Relaxed structures: SrSc2TiO6

In SrSc2TiO6, one Sr atom in 4 was replaced by Na, K or Y. All runs used one cell of 40 atoms, in which the atoms and the lattice relaxed.

SrSc2TiO6 (Pmn21), relaxed in HSE06:
{"group": "Pmn2_1", "cell": {"a": 7.851, "b": 5.638, "c": 5.361}, "sites": [["O", "2a", 0, 0.2797, 0.7102], ["O", "2a", 0, 0.8367, 0.9029], ["O", "4b", 0.1694, 0.0012, 0.2542], ["O", "4b", 0.1697, 0.43, 0.1709], ["Sc", "4b", 0.2443, 0.7506, 0.0005], ["Sr", "2a", 0, 0.7092, 0.4853], ["Ti", "2a", 0, 0.1887, 0.0504]]}

SrSc2TiO6 (Pmn21), relaxed in PBEsol:
{"group": "Pmn2_1", "cell": {"a": 7.792, "b": 5.629, "c": 5.349}, "sites": [["O", "2a", 0, 0.279, 0.7059], ["O", "2a", 0, 0.8355, 0.904], ["O", "4b", 0.1704, 0.9992, 0.2561], ["O", "4b", 0.1707, 0.4288, 0.1693], ["Sc", "4b", 0.246, 0.7498, 0.0018], ["Sr", "2a", 0, 0.7084, 0.486], ["Ti", "2a", 0, 0.1865, 0.0497]]}

SrSc2TiO6 (Pmn21), relaxed in r2SCAN:
{"group": "Pmn2_1", "cell": {"a": 7.837, "b": 5.656, "c": 5.374}, "sites": [["O", "2a", 0, 0.2788, 0.7072], ["O", "2a", 0, 0.8355, 0.9041], ["O", "4b", 0.1704, 0, 0.2556], ["O", "4b", 0.1706, 0.4291, 0.1694], ["Sc", "4b", 0.2454, 0.7505, 0.0014], ["Sr", "2a", 0, 0.7081, 0.4861], ["Ti", "2a", 0, 0.1877, 0.0499]]}

Na substituting for Sr in SrSc2TiO6 (Pmn21), 1 in 4, spin-polarized, relaxed in HSE06:
40
Lattice="0 5.5958 5.3185 0 -5.6102 5.3337 7.9042 0 0" pbc="T T T"
O 2.642 0.001 1.289
O 5.262 0.001 1.289
O 0 -1.625 1.571
Ti 3.952 1.069 2.384
Sc 2.021 -1.378 2.652
Sc 5.883 -1.378 2.652
Na 0 1.511 2.781
O 3.952 -0.912 3.188
O 1.313 -0.002 3.946
O 6.591 -0.002 3.946
O 3.952 -4.042 4.176
O 3.952 1.574 4.216
O 1.333 -2.412 4.415
O 6.571 -2.412 4.415
O 1.342 3.198 4.438
O 6.562 3.198 4.438
Ti 0 -1.017 5.003
Ti 0 4.523 5.094
Sc 1.905 1.39 5.275
Sc 5.999 1.39 5.275
Sc 1.843 -4.199 5.412
Sc 6.061 -4.199 5.412
Sr 3.952 -1.668 5.412
Sr 3.952 3.956 5.361
O 0 0.857 5.867
O 0 -4.738 5.961
O 2.61 -0.038 6.659
O 5.294 -0.038 6.659
O 0 -1.589 6.897
O 2.622 2.419 7.034
O 5.282 2.419 7.034
O 2.644 -3.17 7.091
O 5.26 -3.17 7.091
Ti 3.952 1.137 7.704
Sc 1.825 -1.455 7.94
Sc 6.079 -1.455 7.94
Sr 0 1.641 8.079
O 3.952 -0.853 8.432
O 1.329 -0.014 9.317
O 6.575 -0.014 9.317

Na substituting for Sr in SrSc2TiO6 (Pmn21), 1 in 4, spin-polarized, relaxed in PBEsol:
40
Lattice="0 5.6003 5.3199 0 -5.6044 5.3242 7.8001 0 0" pbc="T T T"
O 2.593 -0.012 1.284
O 5.207 -0.012 1.284
O 0 -1.61 1.594
Ti 3.9 1.042 2.384
Sc 1.974 -1.392 2.642
Sc 5.826 -1.392 2.642
Na 0 1.519 2.744
O 3.9 -0.914 3.185
O 1.313 0.013 3.938
O 6.487 0.013 3.938
O 3.9 -4.049 4.225
O 3.9 1.569 4.237
O 1.326 -2.401 4.418
O 6.474 -2.401 4.418
O 1.346 3.227 4.461
O 6.454 3.227 4.461
Ti 0 -1.013 5.017
Ti 0 4.56 5.1
Sc 1.914 1.413 5.254
Sc 5.886 1.413 5.254
Sr 3.9 3.984 5.338
Sc 1.86 -4.184 5.38
Sc 5.94 -4.184 5.38
Sr 3.9 -1.647 5.416
O 0 0.889 5.837
O 0 -4.728 5.916
O 2.544 -0.015 6.634
O 5.256 -0.015 6.634
O 0 -1.55 6.894
O 2.598 -3.184 7.087
O 5.202 -3.184 7.087
O 2.572 2.402 7.061
O 5.228 2.402 7.061
Ti 3.9 1.077 7.727
Sc 1.86 -1.45 7.95
Sc 5.94 -1.45 7.95
Sr 0 1.636 8.053
O 3.9 -0.898 8.404
O 1.329 0.006 9.299
O 6.471 0.006 9.299

Na substituting for Sr in SrSc2TiO6 (Pmn21), 1 in 4, spin-polarized, relaxed in r2SCAN:
40
Lattice="0 5.6191 5.3364 0 -5.6262 5.3438 7.8697 0 0" pbc="T T T"
O 2.623 -0.007 1.285
O 5.247 -0.007 1.285
O 0 -1.624 1.588
Ti 3.935 1.057 2.396
Sc 2.002 -1.385 2.653
Sc 5.868 -1.385 2.653
Na 0 1.528 2.775
O 3.935 -0.918 3.193
O 1.316 0.014 3.945
O 6.554 0.014 3.945
O 3.935 -4.059 4.217
O 3.935 1.576 4.246
O 1.336 -2.409 4.433
O 6.533 -2.409 4.433
O 1.349 3.221 4.463
O 6.521 3.221 4.463
Ti 0 -1.012 5.021
Ti 0 4.558 5.115
Sc 1.91 1.405 5.278
Sc 5.96 1.405 5.278
Sc 1.853 -4.205 5.415
Sc 6.017 -4.205 5.415
Sr 3.935 -1.671 5.424
Sr 3.935 3.983 5.357
O 0 0.876 5.873
O 0 -4.745 5.963
O 2.583 -0.035 6.666
O 5.287 -0.035 6.666
O 0 -1.582 6.921
O 2.624 -3.19 7.117
O 5.245 -3.19 7.117
O 2.601 2.418 7.072
O 5.269 2.418 7.072
Ti 3.935 1.127 7.741
Sc 1.835 -1.459 7.966
Sc 6.035 -1.459 7.966
Sr 0 1.652 8.092
O 3.935 -0.866 8.429
O 1.336 -0.002 9.336
O 6.533 -0.002 9.336

K substituting for Sr in SrSc2TiO6 (Pmn21), 1 in 4, spin-polarized, relaxed in HSE06:
40
Lattice="0 5.659 5.3669 0 -5.6604 5.3684 7.8605 0 0" pbc="T T T"
O 2.587 0.04 1.34
O 5.274 0.04 1.34
O 0 -1.571 1.566
Ti 3.93 1.113 2.401
Sc 2.017 -1.414 2.696
Sc 5.843 -1.414 2.696
K 0 1.618 2.714
O 3.93 -0.957 3.182
O 1.365 -0.101 4.099
O 6.496 -0.101 4.099
O 3.93 1.58 4.212
O 3.93 -4.078 4.27
O 1.322 -2.512 4.428
O 6.539 -2.512 4.428
O 1.366 3.267 4.497
O 6.494 3.267 4.497
Ti 0 -1.095 5.092
Ti 0 4.487 5.11
Sc 2.048 -4.231 5.322
Sc 5.813 -4.231 5.322
Sr 3.93 -1.569 5.444
Sc 1.885 1.41 5.352
Sc 5.976 1.41 5.352
Sr 3.93 4.001 5.474
O 0 -4.834 5.778
O 0 0.991 5.882
O 2.602 0.029 6.713
O 5.258 0.029 6.713
O 0 -1.513 6.912
O 2.632 -3.178 7.088
O 5.229 -3.178 7.088
O 2.603 2.437 7.124
O 5.257 2.437 7.124
Ti 3.93 1.058 7.75
Sc 1.997 -1.422 8.052
Sc 5.863 -1.422 8.052
Sr 0 1.646 8.13
O 3.93 -0.916 8.59
O 1.319 0.021 9.389
O 6.541 0.021 9.389

K substituting for Sr in SrSc2TiO6 (Pmn21), 1 in 4, spin-polarized, relaxed in PBEsol:
40
Lattice="0 5.6472 5.366 0 -5.6383 5.3567 7.7806 0 0" pbc="T T T"
O 2.547 0.029 1.334
O 5.234 0.029 1.334
O 0 -1.558 1.596
Ti 3.89 1.09 2.408
Sc 1.965 -1.421 2.677
Sc 5.816 -1.421 2.677
K 0 1.611 2.72
O 3.89 -0.943 3.151
O 1.371 -0.084 4.085
O 6.41 -0.084 4.085
O 3.89 1.575 4.236
O 3.89 -4.075 4.274
O 1.311 -2.482 4.432
O 6.469 -2.482 4.432
O 1.37 3.282 4.516
O 6.411 3.282 4.516
Ti 0 -1.048 5.096
Ti 0 4.542 5.115
Sc 1.988 -4.211 5.323
Sc 5.792 -4.211 5.323
Sc 1.891 1.426 5.341
Sc 5.889 1.426 5.341
Sr 3.89 -1.572 5.415
Sr 3.89 4.007 5.461
O 0 -4.812 5.756
O 0 0.984 5.859
O 2.564 0.017 6.692
O 5.217 0.017 6.692
O 0 -1.496 6.934
O 2.597 -3.175 7.088
O 5.184 -3.175 7.088
O 2.565 2.428 7.13
O 5.216 2.428 7.13
Ti 3.89 1.041 7.759
Sc 1.954 -1.431 8.027
Sc 5.826 -1.431 8.027
Sr 0 1.636 8.111
O 3.89 -0.917 8.566
O 1.338 0.035 9.347
O 6.443 0.035 9.347

K substituting for Sr in SrSc2TiO6 (Pmn21), 1 in 4, spin-polarized, relaxed in r2SCAN:
40
Lattice="0 5.6751 5.383 0 -5.6749 5.3827 7.8377 0 0" pbc="T T T"
O 2.569 0.034 1.339
O 5.269 0.034 1.339
O 0 -1.572 1.59
Ti 3.919 1.102 2.413
Sc 1.998 -1.422 2.697
Sc 5.84 -1.422 2.697
K 0 1.621 2.718
O 3.919 -0.96 3.179
O 1.37 -0.09 4.1
O 6.467 -0.09 4.1
O 3.919 1.579 4.243
O 3.919 -4.093 4.291
O 1.323 -2.507 4.449
O 6.515 -2.507 4.449
O 1.372 3.284 4.521
O 6.466 3.284 4.521
Ti 0 -1.079 5.11
Ti 0 4.519 5.132
Sc 2.029 -4.238 5.342
Sc 5.809 -4.238 5.342
Sr 3.919 -1.58 5.449
Sc 1.893 1.419 5.362
Sc 5.945 1.419 5.362
Sr 3.919 4.015 5.484
O 0 -4.846 5.78
O 0 0.994 5.888
O 2.584 0.022 6.726
O 5.254 0.022 6.726
O 0 -1.512 6.95
O 2.617 -3.192 7.118
O 5.221 -3.192 7.118
O 2.587 2.44 7.153
O 5.251 2.44 7.153
Ti 3.919 1.053 7.781
Sc 1.98 -1.434 8.066
Sc 5.857 -1.434 8.066
Sr 0 1.652 8.145
O 3.919 -0.927 8.606
O 1.331 0.028 9.405
O 6.507 0.028 9.405

Y substituting for Sr in SrSc2TiO6 (Pmn21), 1 in 4, spin-polarized, relaxed in HSE06:
40
Lattice="0 5.6219 5.3483 0 -5.6095 5.3351 7.8905 0 0" pbc="T T T"
O 2.646 -0.005 1.287
O 5.245 -0.005 1.287
Ti 3.945 1.011 2.414
Sc 2.003 -1.38 2.678
Sc 5.888 -1.38 2.678
Y 0 1.711 2.816
O 3.945 -0.892 3.213
O 1.323 0.184 3.781
O 6.568 0.184 3.781
O 3.945 -4.028 4.183
O 3.945 1.578 4.263
O 1.284 3.102 4.339
O 6.606 3.102 4.339
O 1.393 -2.407 4.389
O 6.498 -2.407 4.389
Ti 0 4.453 5.033
Ti 0 -0.997 5.175
Sc 1.973 1.368 5.305
Sc 5.917 1.368 5.305
Sc 1.893 -4.181 5.379
Sc 5.997 -4.181 5.379
Sr 3.945 -1.683 5.427
Sr 3.945 3.988 5.428
O 0 0.899 5.864
O 0 -4.521 6.06
O 2.593 -0.015 6.63
O 5.297 -0.015 6.63
O 0 4.013 6.828
O 2.595 -3.205 7.127
O 5.296 -3.205 7.127
O 0 -1.673 7.104
O 2.61 2.426 7.073
O 5.281 2.426 7.073
Ti 3.945 1.104 7.743
Sc 2.019 -1.388 8.008
Sc 5.871 -1.388 8.008
Sr 0 1.638 8.093
O 3.945 -0.891 8.532
O 1.305 -0.034 9.416
O 6.585 -0.034 9.416

Y substituting for Sr in SrSc2TiO6 (Pmn21), 1 in 4, spin-polarized, relaxed in PBEsol:
40
Lattice="0 5.6003 5.3188 0 -5.5997 5.3181 7.8138 0 0" pbc="T T T"
O 2.598 -0.032 1.261
O 5.215 -0.032 1.261
O 0 -1.623 1.559
Ti 3.907 0.995 2.409
Sc 1.963 -1.385 2.641
Sc 5.851 -1.385 2.641
Y 0 1.713 2.782
O 3.907 -0.903 3.19
O 1.29 0.163 3.778
O 6.524 0.163 3.778
O 3.907 -4.012 4.231
O 3.907 1.563 4.275
O 1.28 3.098 4.318
O 6.533 3.098 4.318
O 1.366 -2.333 4.443
O 6.448 -2.333 4.443
Ti 0 4.489 5.049
Ti 0 -1.008 5.094
Sc 1.911 -4.182 5.345
Sc 5.903 -4.182 5.345
Sc 1.961 1.375 5.279
Sc 5.852 1.375 5.279
Sr 3.907 -1.679 5.401
Sr 3.907 3.954 5.385
O 0 0.846 5.838
O 0 -4.559 6.017
O 2.563 -0.032 6.583
O 5.25 -0.032 6.583
O 0 -1.667 6.991
O 2.546 -3.224 7.126
O 5.268 -3.224 7.126
O 2.565 2.402 7.065
O 5.249 2.402 7.065
Ti 3.907 1.06 7.716
Sc 1.979 -1.389 7.966
Sc 5.834 -1.389 7.966
Sr 0 1.63 8.043
O 3.907 -0.897 8.484
O 1.311 -0.005 9.333
O 6.502 -0.005 9.333

Y substituting for Sr in SrSc2TiO6 (Pmn21), 1 in 4, spin-polarized, relaxed in r2SCAN:
40
Lattice="0 5.6341 5.3557 0 -5.6259 5.347 7.8718 0 0" pbc="T T T"
O 2.63 -0.017 1.277
O 5.242 -0.017 1.277
Ti 3.936 0.998 2.422
Sc 1.981 -1.384 2.677
Sc 5.89 -1.384 2.677
Y 0 1.721 2.802
O 3.936 -0.905 3.211
O 1.323 0.192 3.777
O 6.549 0.192 3.777
O 3.936 -4.042 4.224
O 3.936 1.573 4.285
O 1.391 -2.398 4.416
O 6.481 -2.398 4.416
O 1.288 3.122 4.361
O 6.584 3.122 4.361
Ti 0 4.493 5.054
Ti 0 -0.994 5.191
Sc 1.973 1.371 5.309
Sc 5.899 1.371 5.309
Sc 1.908 -4.193 5.379
Sc 5.964 -4.193 5.379
Sr 3.936 -1.691 5.432
Sr 3.936 3.979 5.436
O 0 0.887 5.871
O 0 -4.563 6.054
O 2.582 -0.022 6.637
O 5.29 -0.022 6.637
O 0 4.019 6.867
O 0 -1.682 7.103
O 2.594 2.424 7.098
O 5.278 2.424 7.098
O 2.576 -3.225 7.153
O 5.296 -3.225 7.153
Ti 3.936 1.099 7.761
Sc 2.011 -1.396 8.021
Sc 5.861 -1.396 8.021
Sr 0 1.649 8.102
O 3.936 -0.903 8.546
O 1.309 -0.024 9.416
O 6.563 -0.024 9.416
